Tetragonal Sn2Ge2SSe3 from first principles

The starting structure is that of GeSe (Fm-3m), with 1/2 of the Ge replaced by Sn and 1/4 of the Se replaced by S in one ordered arrangement.

How was it computed?
Structure relaxed by r2SCAN in the program VASP. Relaxed separately: PBEsol (VASP), the machine-learned potential MACE-MPA-0 and GAM (VASP).

Computing times, on virtual CPUs of a shared Intel Xeon server
Method | k-points | One run
r2SCAN (VASP) | 6×6×6 | not given
r2SCAN (GPAW) | 6×6×6 | 4 min on 6 CPUs
PBEsol (VASP) | 6×6×6 | not given
GAM (VASP) | 6×6×6 | not given
SCAN (VASP) | 6×6×6 | not given
HSE06 (VASP) | 3×3×3 | not given
MACE-MPA-0 | n/a | under 1 s on 1 CPU
One run is the wall time to compute the 8-atom cell from scratch, at fixed geometry with those k-points, plus any analysis of its bands, orbitals and charges, which differs between methods.

A machine-learned potential finds that this structure, once disturbed, distorts and gains at least 40 meV per atom. The formation energy's elemental references include the S8 molecule. GAM is a nonseparable gradient functional of the Minnesota family, made for molecules, including those with transition metals.

Where are the atoms?
The crystal is tetragonal (I4/mmm). Its primitive cell in fractional coordinates:
a, b, c = 7.088, 7.088, 7.088 Å; α, β, γ = 131.95°, 131.95°, 70.31°
S 0 0 0
Ge 0.7568 0.7568 0
Ge 0.2432 0.2432 0
Se 0.25 0.75 0.5
Se 0.75 0.25 0.5
Se 0.5 0.5 0
Sn 0.5 0 0.5
Sn 0 0.5 0.5

Sn has 2 S at 2.89 and 4 Se at 2.89 to 2.90 Å; Ge has 1 S at 2.82 and 5 Se at 2.89 to 2.98 Å.

What does the calculation predict?
Method | Formation energy (eV/atom) | Volume per atom (Å³) | Highest TO phonon at Γ (cm⁻¹)
r2SCAN | −0.233 | 24.13 | n/a
PBEsol | −0.308 | 23.39 | 153
MACE-MPA-0 | −0.294 | 24.61 | 148
GAM | −0.152 | 27.01 | 127

It has no band gap in r2SCAN.

What is known of its stability?
The polar vibrations of monochalcogenides of Ge, Sn or Pb are sensitive to the pseudopotential, the basis and, with a narrow gap or none, the k-mesh. Under one functional, two programs can differ on them by tens of cm⁻¹, and even on whether the cell is stable, so a difference between methods needn't come from the functional. At 0 K, PBEsol finds it unstable, with imaginary vibration at the zone centre (down to 122i cm⁻¹).